Relaxed structures: Ta6Mo

Hydrostatic pressure was applied to Ta6Mo. The atoms and the lattice relaxed at each pressure.

Ta6Mo (I4/mmm), relaxed in OFR2 (VASP):
{"group": "I4/mmm", "cell": {"a": 3.251, "c": 23.058}, "sites": [["Mo", "2a", 0, 0, 0], ["Ta", "4e", 0, 0, 0.1417], ["Ta", "4e", 0, 0, 0.2861], ["Ta", "4e", 0, 0, 0.4323]]}

Ta6Mo (I4/mmm), relaxed in WC (SIESTA):
{"group": "I4/mmm", "cell": {"a": 3.252, "c": 22.975}, "sites": [["Mo", "2a", 0, 0, 0], ["Ta", "4e", 0, 0, 0.1418], ["Ta", "4e", 0, 0, 0.2861], ["Ta", "4e", 0, 0, 0.4319]]}

Ta6Mo (I4/mmm), at 1.5 GPa, relaxed in r2SCAN (VASP):
{"group": "I4/mmm", "cell": {"a": 3.26, "c": 23.171}, "sites": [["Mo", "2a", 0, 0, 0], ["Ta", "4e", 0, 0, 0.1417], ["Ta", "4e", 0, 0, 0.286], ["Ta", "4e", 0, 0, 0.4325]]}

Ta6Mo (I4/mmm), at 1.5 GPa, relaxed in PBEsol (VASP):
{"group": "I4/mmm", "cell": {"a": 3.24, "c": 22.89}, "sites": [["Mo", "2a", 0, 0, 0], ["Ta", "4e", 0, 0, 0.1418], ["Ta", "4e", 0, 0, 0.2861], ["Ta", "4e", 0, 0, 0.432]]}

Ta6Mo (I4/mmm), at 1.5 GPa, relaxed in OFR2 (VASP):
{"group": "I4/mmm", "cell": {"a": 3.244, "c": 22.994}, "sites": [["Mo", "2a", 0, 0, 0], ["Ta", "4e", 0, 0, 0.1417], ["Ta", "4e", 0, 0, 0.2861], ["Ta", "4e", 0, 0, 0.4322]]}

Ta6Mo (I4/mmm), at 1.5 GPa, relaxed in WC (SIESTA):
{"group": "I4/mmm", "cell": {"a": 3.246, "c": 22.914}, "sites": [["Mo", "2a", 0, 0, 0], ["Ta", "4e", 0, 0, 0.1419], ["Ta", "4e", 0, 0, 0.2861], ["Ta", "4e", 0, 0, 0.4319]]}

Ta6Mo (I4/mmm), at 3 GPa, relaxed in r2SCAN (VASP):
{"group": "I4/mmm", "cell": {"a": 3.253, "c": 23.113}, "sites": [["Mo", "2a", 0, 0, 0], ["Ta", "4e", 0, 0, 0.1417], ["Ta", "4e", 0, 0, 0.286], ["Ta", "4e", 0, 0, 0.4324]]}

Ta6Mo (I4/mmm), at 3 GPa, relaxed in PBEsol (VASP):
{"group": "I4/mmm", "cell": {"a": 3.233, "c": 22.834}, "sites": [["Mo", "2a", 0, 0, 0], ["Ta", "4e", 0, 0, 0.1418], ["Ta", "4e", 0, 0, 0.2861], ["Ta", "4e", 0, 0, 0.4319]]}

Ta6Mo (I4/mmm), at 3 GPa, relaxed in OFR2 (VASP):
{"group": "I4/mmm", "cell": {"a": 3.238, "c": 22.932}, "sites": [["Mo", "2a", 0, 0, 0], ["Ta", "4e", 0, 0, 0.1417], ["Ta", "4e", 0, 0, 0.2861], ["Ta", "4e", 0, 0, 0.4321]]}

Ta6Mo (I4/mmm), at 3 GPa, relaxed in WC (SIESTA):
{"group": "I4/mmm", "cell": {"a": 3.239, "c": 22.856}, "sites": [["Mo", "2a", 0, 0, 0], ["Ta", "4e", 0, 0, 0.1419], ["Ta", "4e", 0, 0, 0.2861], ["Ta", "4e", 0, 0, 0.4318]]}

Ta6Mo (I4/mmm), at 6 GPa, relaxed in r2SCAN (VASP):
{"group": "I4/mmm", "cell": {"a": 3.24, "c": 22.992}, "sites": [["Mo", "2a", 0, 0, 0], ["Ta", "4e", 0, 0, 0.1417], ["Ta", "4e", 0, 0, 0.2861], ["Ta", "4e", 0, 0, 0.4323]]}

Ta6Mo (I4/mmm), at 6 GPa, relaxed in PBEsol (VASP):
{"group": "I4/mmm", "cell": {"a": 3.22, "c": 22.725}, "sites": [["Mo", "2a", 0, 0, 0], ["Ta", "4e", 0, 0, 0.1418], ["Ta", "4e", 0, 0, 0.2861], ["Ta", "4e", 0, 0, 0.4318]]}

Ta6Mo (I4/mmm), at 6 GPa, relaxed in OFR2 (VASP):
{"group": "I4/mmm", "cell": {"a": 3.225, "c": 22.81}, "sites": [["Mo", "2a", 0, 0, 0], ["Ta", "4e", 0, 0, 0.1418], ["Ta", "4e", 0, 0, 0.2861], ["Ta", "4e", 0, 0, 0.432]]}

Ta6Mo (I4/mmm), at 6 GPa, relaxed in WC (SIESTA):
{"group": "I4/mmm", "cell": {"a": 3.225, "c": 22.754}, "sites": [["Mo", "2a", 0, 0, 0], ["Ta", "4e", 0, 0, 0.1419], ["Ta", "4e", 0, 0, 0.2861], ["Ta", "4e", 0, 0, 0.4317]]}
